Relaxed structures: Nb3Ir

A uniaxial stress strained Nb3Ir along [111]. Positive strain is tensile. The atoms and the rest of the lattice relaxed, so that the only stress is the imposed one.

Nb3Ir (Pm-3n), relaxed in r2SCAN (VASP):
{"group": "Pm-3n", "cell": {"a": 5.147}, "sites": [["Ir", "2a", 0, 0, 0], ["Nb", "6c", 0, 0.5, 0.25]]}

Nb3Ir (Pm-3n), -1% uniaxial strain along [111], relaxed in r2SCAN (VASP):
{"group": "R-3c", "cell": {"a": 7.304, "c": 8.826}, "sites": [["Ir", "6b", 0, 0, 0], ["Nb", "18e", 0, 0.2497, 0.75]]}

Nb3Ir (Pm-3n), -1% uniaxial strain along [111], relaxed in PBEsol (GPAW):
{"group": "R-3c", "cell": {"a": 7.244, "c": 8.753}, "sites": [["Ir", "6b", 0, 0, 0], ["Nb", "18e", 0, 0.2498, 0.75]]}

Nb3Ir (Pm-3n), -0.5% uniaxial strain along [111], relaxed in r2SCAN (VASP):
{"group": "R-3c", "cell": {"a": 7.291, "c": 8.87}, "sites": [["Ir", "6b", 0, 0, 0], ["Nb", "18e", 0, 0.2499, 0.75]]}

Nb3Ir (Pm-3n), -0.5% uniaxial strain along [111], relaxed in PBEsol (GPAW):
{"group": "R-3c", "cell": {"a": 7.231, "c": 8.797}, "sites": [["Ir", "6b", 0, 0, 0], ["Nb", "18e", 0, 0.2499, 0.75]]}

Nb3Ir (Pm-3n), +0.5% uniaxial strain along [111], relaxed in r2SCAN (VASP):
{"group": "R-3c", "cell": {"a": 7.267, "c": 8.96}, "sites": [["Ir", "6b", 0, 0, 0], ["Nb", "18e", 0, 0.2501, 0.25]]}

Nb3Ir (Pm-3n), +0.5% uniaxial strain along [111], relaxed in PBEsol (GPAW):
{"group": "R-3c", "cell": {"a": 7.207, "c": 8.886}, "sites": [["Ir", "6b", 0, 0, 0], ["Nb", "18e", 0, 0.2501, 0.25]]}

Nb3Ir (Pm-3n), +1% uniaxial strain along [111], relaxed in r2SCAN (VASP):
{"group": "R-3c", "cell": {"a": 7.255, "c": 9.004}, "sites": [["Ir", "6b", 0, 0, 0], ["Nb", "18e", 0, 0.2503, 0.25]]}

Nb3Ir (Pm-3n), +1% uniaxial strain along [111], relaxed in PBEsol (GPAW):
{"group": "R-3c", "cell": {"a": 7.195, "c": 8.93}, "sites": [["Ir", "6b", 0, 0, 0], ["Nb", "18e", 0, 0.2502, 0.25]]}

Nb3Ir (Pm-3n), +1% uniaxial strain along [111], other dimensions held, relaxed in r2SCAN (VASP):
{"group": "R-3c", "cell": {"a": 7.279, "c": 9.004}, "sites": [["Ir", "6b", 0, 0, 0], ["Nb", "18e", 0, 0.2502, 0.25]]}

Nb3Ir (Pm-3n), +1% uniaxial strain along [111], other dimensions held, relaxed in PBEsol (GPAW):
{"group": "R-3c", "cell": {"a": 7.219, "c": 8.93}, "sites": [["Ir", "6b", 0, 0, 0], ["Nb", "18e", 0, 0.2501, 0.25]]}
